Computed properties of PbGe3Si14C2 (Pm)

This crystal was built from Sn2Si7C (R3m; itself made from Si by substitution) by replacing Sn by Ge, then replacing 25% of the Ge by Pb in an ordered pattern.

We optimised the atoms and lattice with plane-wave r2SCAN in VASP, keeping the symmetry. For comparison we relaxed it with the machine-learned potential PET-MAD-S 1.6.

Computing times, on virtual CPUs of a shared Intel Xeon server
Method | k-points | One run
r2SCAN (VASP) | 9×5×2 | not given
r2SCAN (GPAW) | 9×5×2 | 9.8 min on 8 CPUs
HSE06 (VASP) | 10×6×2 | not given
PET-MAD-S 1.6 | n/a | under 1 s on 1 CPU
One run is the wall time to compute the 20-atom cell from scratch, at fixed geometry with those k-points, plus any analysis of its bands, orbitals and charges, which differs between methods. HSE06 (VASP) takes its exact exchange from every second k-point along each axis.

The formation energy's elemental references include diamond-cubic C.

The crystal is monoclinic (Pm). Its primitive cell in extended XYZ format, in Å:
20
Lattice="3.7868 0 0 0 -6.5934 0.0044 0 2.2082 -15.5644" pbc="T T T"
C 0 -0.004 -11.723
C 1.893 -3.286 -11.781
Si 0 -4.274 -1.281
Si 1.893 -1.23 -1.201
Si 1.893 -5.447 -5.625
Si 0 -2.229 -5.571
Si 0 0 -4.926
Si 1.893 -3.287 -4.69
Si 0 -4.383 -8.787
Si 1.893 -1.099 -8.717
Si 1.893 1.124 -7.987
Si 0 -2.217 -7.934
Si 1.893 1.09 -14.45
Si 0 -2.168 -14.507
Si 0 -0.003 -13.611
Si 1.893 -3.281 -13.683
Pb 0 0.017 -2.336
Ge 1.893 -3.297 -2.249
Ge 0 -4.379 -11.186
Ge 1.893 -1.097 -11.139

Method | Formation energy (eV/atom) | Volume per atom (Å³) | Bulk modulus (GPa)
r2SCAN | 0.288 | 19.43 | n/a
PET-MAD-S 1.6 | 0.291 | 19.48 | 85

It has no band gap in r2SCAN. It has none in HSE06 either.

At 0 K, PET-MAD-S 1.6 finds no imaginary vibration at the zone centre. In r2SCAN it is unstable against its elements.